Crystal record: Ge4BiSb3Se10 (Pm)

This crystal was derived from Ge2Sb2Te5 (Cm) by replacing Te by Se, then replacing 25% of the Sb by Bi in an ordered pattern.

PBEsol: plane-wave DFT (VASP), gave the structure
PET-OMat-S: machine-learned potential, relaxed for itself

Computing times, on virtual CPUs of a shared Intel Xeon server
Method | k-points | One run
PBEsol (VASP) | 4×2×2 | 3.6 min on 2 CPUs
TPSS (VASP) | 4×2×2 | 8.4 min on 4 CPUs
HSE06 (VASP) | 2×1×1 | 3.9 min on 2 CPUs
PET-OMat-S | n/a | under 1 s on 1 CPU
One run is the wall time to compute the 18-atom cell from scratch, at fixed geometry with those k-points, plus any analysis of its bands, orbitals and charges, which differs between methods.

Spin-orbit coupling is left out of the properties listed below, though the crystal holds Bi.

The crystal is monoclinic (Pm). Its primitive cell in extended XYZ format, in Å:
18
Lattice="0 -5.6685 0 -6.4261 0 -6.2176 6.5804 0 -6.3852" pbc="T T T"
Ge -0.135 0 -6.331
Ge 6.454 -2.834 -6.458
Ge -4.063 0 -4.947
Ge 2.402 -2.834 -5.065
Bi -1.328 0 -9.909
Sb -1.375 -2.834 -3.629
Sb 1.345 0 -2.624
Sb 1.46 -2.834 -8.878
Se 1.51 0 -8.87
Se 1.432 -2.834 -2.608
Se -2.445 0 -7.388
Se 4.155 -2.834 -7.565
Se -6.275 0 -6.196
Se 0.176 -2.834 -6.288
Se 2.626 0 -5.096
Se -3.791 -2.834 -4.953
Se -1.122 0 -3.862
Se -0.971 -2.834 -10.22

Ge has 6 Se at 2.54 to 3.23 Å; Bi has 6 Se at 2.76 to 3.13 Å; Sb has 6 Se at 2.66 to 3.08 Å.

At 0 K, PET-OMat-S finds it unstable, with imaginary vibration at the zone centre (down to 73i cm⁻¹).

Property | PBEsol | PET-OMat-S
Band gap (eV) | 0.02 | n/a
Formation energy (eV/atom) | −0.218 | −0.228
Volume per atom (Å³) | 25.81 | 27.59